MnFe4Pt3 (Pm)

This crystal was derived from MnFe4Ni3 (Pm; itself made from Fe by substitution) by replacing Ni by Pt.

Our DFT code relaxed the cell in PBEsol, with our DFT code's soft PAW datasets, plane waves to 420 eV, Gaussian smearing of 0.1 eV. That geometry also served for the hybrid HSE06 (our DFT code) and rMS-RPBEl (VASP).

Computing times, on virtual CPUs of a shared AMD EPYC server
Method | k-points | One run
PBEsol (our DFT code) | 7×6×4 | 2.4 min on 6 CPUs
rMS-RPBEl (VASP) | 7×6×4 | not given
r2SCAN (our DFT code) | 7×6×4 | 3.4 min on 4 CPUs
HSE06 (our DFT code) | 7×6×4 | 7.3 min on 16 CPUs
PBEsol+DMFT (w2dynamics) | 14×8×4 | not given
One run is the wall time to compute the 16-atom cell from scratch, at fixed geometry with those k-points, plus any analysis of its bands, orbitals and charges, which differs between methods. DMFT's k-points and times are for primitive cells, which can have fewer atoms, and one run covers its bands and all the iterations of its loop.

The relaxed crystal lies within 0.1 Å of the higher symmetry Pmm2. In a test of crystals so near a higher symmetry, about one in twenty had stopped over 1 meV per atom short of its minimum. The formation energy's elemental references include antiferromagnetic fcc Mn. HSE06 tends to make a metal's bands too wide and its moments too large, so a GGA is often nearer to measurement. rMS-RPBEl is a regularised meta-GGA “made simple”, meant for molecules on metals. The density of states is a broadened average over interpolated bands, and can be 20% or more from the value at the Fermi level itself. Bulk MnFe4Pt3 was computed with one antiparallel order, which can lower its symmetry. At its relaxed geometry under PBEsol, the parallel order ends about 35 meV per magnetic atom higher, and no other order was tried. The k-mesh alone can make changes of about 3% in the density of states, so its trend here is hardly resolved.

data_MnFe4Pt3
_symmetry_space_group_name_H-M 'Pm'
_symmetry_Int_Tables_number 6
_cell_length_a 2.653
_cell_length_b 8.472
_cell_length_c 4.492
_cell_angle_alpha 90
_cell_angle_beta 90.19
_cell_angle_gamma 90
loop_
_atom_site_label
_atom_site_fract_x
_atom_site_fract_y
_atom_site_fract_z
Mn1 0.4979 0 0.173
Fe1 0.0082 0 0.6415
Fe2 0.4982 0.2319 0.4971
Fe3 0.4999 0.5 0.848
Pt1 0.9983 0.2423 0.9907
Pt2 0.0008 0.5 0.3618

Property | Method and value
Formation energy (eV/atom) | PBEsol gives −0.115
Volume per atom (Å³) | PBEsol gives 12.62
Density of states within 0.4 eV of E_F (states/eV per atom) | PBEsol gives 0.98, HSE06 gives 0.33, rMS-RPBEl gives 0.72

It has no band gap in PBEsol, and the states at the Fermi level are mainly Fe d. It has none in HSE06 either. r2SCAN in our DFT code disagrees on the volume per atom, giving 13.72 Å³. The machine-learned potential SevenNet-0 has no result, as it relaxes the crystal to another structure. Dynamical mean-field theory (PBEsol+DMFT in w2dynamics; U = 6.6 eV and J = 0.82 eV on Fe d; U = 6 eV and J = 0.76 eV on Mn d) describes the paramagnet at 600 K. Such results depend on U and J. The paramagnet is a bad metal, in which d electrons of Mn and Fe scatter too strongly to form quasiparticles, so it has no mass enhancement. It has unscreened d moments of up to 2.4 μB.